Trigonal FeGe2SeTe2 from first principles

FeGe2SeTe2 was modelled from SnGe2SeTe2 (Cm; itself made from GeTe by substitution) by replacing Sn by Fe.

PBEsol: plane-wave DFT (VASP), gave the structure
MACE-MPA-0: machine-learned potential, relaxed for itself
r2SCAN: meta-GGA DFT (GPAW), relaxed for itself

Computing times, on virtual CPUs of a shared Intel Xeon server
Method | k-points | One run
PBEsol (VASP) | 10×10×3 | not given
r2SCAN (GPAW) | 10×10×3 | 8.3 min on 8 CPUs
MACE-MPA-0 | n/a | under 1 s on 1 CPU
One run is the wall time to compute the 6-atom cell from scratch, at fixed geometry with those k-points, plus any analysis of its bands, orbitals and charges, which differs between methods.

A machine-learned potential finds that this structure, once disturbed, distorts and gains at least 8 meV per atom. Bulk FeGe2SeTe2 was computed with parallel spins. At its relaxed geometry under PBEsol, the lower of two antiparallel starts ends about 55 meV per magnetic atom lower, so the moment, gap and stability given are not the ground state's.

Property | Method and value
Formation energy (eV/atom) | PBEsol gives 0.032, MACE-MPA-0 gives −0.004, r2SCAN gives 0.027
Spin moment per atom (μB) | PBEsol gives 0.55, r2SCAN gives 0.66
Volume per atom (Å³) | PBEsol gives 22.04, MACE-MPA-0 gives 23.53, r2SCAN gives 23.65
Bulk modulus (GPa) | MACE-MPA-0 gives 41

It has no band gap in PBEsol, and the states at the Fermi level are mainly Fe d. LDA in the program GPAW disagrees on the spin moment per atom, giving 0.33 μB.

At 0 K, MACE-MPA-0 finds no imaginary vibration in a supercell of 24 atoms. In PBEsol it is unstable against its elements.

The crystal is trigonal (P3m1). Its primitive cell in POSCAR format:
FeGe2SeTe2
1.0
3.4311 -1.9814 0.0761
3.4311 1.9814 0.0761
-0.2157 0 9.7218
Ge Se Fe Te
2 1 1 2
Direct
0.014 0.014 0.0203
0.3473 0.3473 0.6531
0.3473 0.3473 0.1883
0.6807 0.6807 0.3091
0.014 0.014 0.47
0.6807 0.6807 0.8382